Relaxed structures: Co3GeSnS2

Biaxial strain was applied to Co3GeSnS2 in the (0001) plane. Positive strain is tensile. Indices refer to the conventional cell of the ordered crystal (R-3m). The atoms and the rest of the lattice relaxed, so that the only stress is the imposed one.

Co3GeSnS2 (R-3m), -0.5% biaxial strain in the (0001) plane, spin-polarized, relaxed in PBEsol (VASP):
{"group": "R-3m", "cell": {"a": 5.089, "c": 13.021}, "sites": [["Co", "9d", 0, 0.5, 0.5], ["Ge", "3b", 0, 0, 0.5], ["S", "6c", 0, 0, 0.2865], ["Sn", "3a", 0, 0, 0]]}

Co3GeSnS2 (R-3m), -1% biaxial strain in the (0001) plane, spin-polarized, relaxed in PBEsol (VASP):
{"group": "R-3m", "cell": {"a": 5.064, "c": 13.07}, "sites": [["Co", "9d", 0, 0.5, 0.5], ["Ge", "3b", 0, 0, 0.5], ["S", "6c", 0, 0, 0.2866], ["Sn", "3a", 0, 0, 0]]}

Co3GeSnS2 (R-3m), -1.5% biaxial strain in the (0001) plane, spin-polarized, relaxed in PBEsol (VASP):
{"group": "R-3m", "cell": {"a": 5.038, "c": 13.118}, "sites": [["Co", "9d", 0, 0.5, 0.5], ["Ge", "3b", 0, 0, 0.5], ["S", "6c", 0, 0, 0.2867], ["Sn", "3a", 0, 0, 0]]}

Co3GeSnS2 (R-3m), -1.5% biaxial strain in the (0001) plane, other dimensions held, spin-polarized, relaxed in PBEsol (VASP):
{"group": "R-3m", "cell": {"a": 5.038, "c": 12.973}, "sites": [["Co", "9d", 0, 0.5, 0.5], ["Ge", "3b", 0, 0, 0.5], ["S", "6c", 0, 0, 0.2876], ["Sn", "3a", 0, 0, 0]]}
